Relaxed structures: ScHgGaO4

Films of ScHgGaO4 with (11-20) faces were cut to different thicknesses. Each has the bulk's composition, and bare surfaces. Indices refer to the conventional cell of the ordered crystal (R3m). The in-plane lattice was held at the bulk's, and all atoms relaxed.

The (11-20) surface of ScHgGaO4 (R3m), 5.0 Å film, relaxed in PBEsol (Quantum ESPRESSO):
21
Lattice="9.2989 0.0025 0 -1.1927 5.6398 0 0 0 16.3344" pbc="T T F"
O 4.075 1.9 5.368
O 7.663 3.417 5.416
Hg 5.847 2.728 5.452
O 1.025 1.511 6.337
Ga 2.722 2.265 6.459
Sc -0.162 3.188 6.577
O 1.936 3.949 6.735
Hg 6.87 0.592 8.167
Sc 0.847 0.683 8.167
O 3.002 1.151 8.167
O 8.415 1.863 8.167
O -0.487 4.415 8.167
O 4.363 4.812 8.167
Ga 2.543 4.988 8.167
O 1.936 3.949 9.599
Sc -0.162 3.188 9.757
Ga 2.722 2.265 9.876
O 1.025 1.511 9.997
Hg 5.847 2.728 10.882
O 7.663 3.417 10.918
O 4.075 1.9 10.966

The (11-20) surface of ScHgGaO4 (R3m), 6.7 Å film, relaxed in PBEsol (Quantum ESPRESSO):
28
Lattice="9.2989 0.0025 0 -1.1927 5.6398 0 0 0 18.0016" pbc="T T F"
O 4.368 1.993 5.729
Hg 5.813 3.276 6.261
O 0.995 1.208 6.532
Ga 2.766 1.881 6.61
O 7.581 4.223 6.633
O 1.991 3.584 6.658
Sc -0.039 3.019 6.906
O 4.308 4.718 7.879
Sc 0.111 0.096 7.991
Ga 2.371 4.623 8.15
O 3.286 0.888 8.181
O 8.122 1.796 8.15
Hg 6.032 1.116 8.29
O 0.335 4.254 8.448
O 0.932 1.434 9.554
Hg 5.436 3.936 9.711
O 2.69 3.708 9.821
Ga 2.967 1.803 9.852
O 7.525 4.616 9.851
Sc -0.485 2.916 10.011
O 4.904 1.898 10.122
Sc 0.558 0.199 11.096
O 2.588 0.764 11.343
O 8.177 1.403 11.368
Ga 2.17 4.701 11.391
O 0.398 4.028 11.47
Hg 6.409 0.456 11.74
O 3.772 4.813 12.272

The (11-20) surface of ScHgGaO4 (R3m), 8.3 Å film, relaxed in PBEsol (Quantum ESPRESSO):
35
Lattice="9.2989 0.0025 0 -1.1927 5.6398 0 0 0 19.6688" pbc="T T F"
O 4.419 1.936 5.88
Hg 5.818 3.324 6.331
O 0.969 1.212 6.532
Ga 2.745 1.859 6.622
O 1.987 3.574 6.61
O 7.589 4.267 6.652
Sc -0.053 3.022 6.792
O 4.246 4.692 7.844
Hg 6.126 1.026 8.068
Sc 0.228 0.13 8.153
O 3.093 0.785 8.195
O 8.177 1.814 8.151
Ga 2.353 4.567 8.151
O 0.339 4.168 8.394
O 0.94 1.328 9.834
Ga 2.928 1.717 9.834
O 4.938 1.927 9.834
Sc -0.512 2.96 9.834
O 2.637 3.625 9.834
Hg 5.35 4.098 9.834
O 7.448 4.686 9.834
O 0.339 4.168 11.274
Sc 0.228 0.13 11.516
O 3.093 0.785 11.474
O 8.177 1.814 11.518
Ga 2.353 4.567 11.518
Hg 6.126 1.026 11.601
O 4.246 4.692 11.825
Sc -0.053 3.022 12.877
Ga 2.745 1.859 13.047
O 7.589 4.267 13.017
O 0.969 1.212 13.137
O 1.987 3.574 13.059
Hg 5.818 3.324 13.337
O 4.419 1.936 13.789
